Relaxed structures: CuAlSe2

One point defect at a time was put into CuAlSe2: Al vacancy; Cu-on-Al antisite. The perfect cell has 32 atoms. Its lattice was held, and the atoms relaxed.

A neutral Al vacancy in CuAlSe2 (I-42d), 32-atom cell, relaxed in PBEsol (VASP):
{"group": "I-4", "cell": {"a": 7.865, "c": 22.072}, "sites": [["Al", "2a", 0, 0, 0], ["Al", "2c", 0, 0.5, 0.25], ["Al", "2d", 0, 0.5, 0.75], ["Al", "8g", 0.2377, 0.252, 0.621], ["Cu", "4e", 0, 0, 0.2509], ["Cu", "4f", 0, 0.5, 0.5081], ["Cu", "8g", 0.2428, 0.7476, 0.6235], ["Se", "8g", 0, 0.2542, 0.0619], ["Se", "8g", 0.0001, 0.7513, 0.3137], ["Se", "8g", 0.0008, 0.247, 0.8128], ["Se", "8g", 0.0069, 0.7638, 0.5585]]}

A neutral Cu-on-Al antisite in CuAlSe2 (I-42d), 32-atom cell, spin-polarized, relaxed in PBEsol (VASP):
{"group": "I-4", "cell": {"a": 7.865, "c": 22.072}, "sites": [["Al", "2a", 0, 0, 0], ["Al", "2c", 0, 0.5, 0.25], ["Al", "2d", 0, 0.5, 0.75], ["Al", "8g", 0.2436, 0.2515, 0.6233], ["Cu", "2b", 0, 0, 0.5], ["Cu", "4e", 0, 0, 0.2517], ["Cu", "4f", 0, 0.5, 0.5039], ["Cu", "8g", 0.2464, 0.252, 0.875], ["Se", "8g", 0.0002, 0.7536, 0.8117], ["Se", "8g", 0.0006, 0.7472, 0.0621], ["Se", "8g", 0.0013, 0.2496, 0.3135], ["Se", "8g", 0.0057, 0.7526, 0.5617]]}
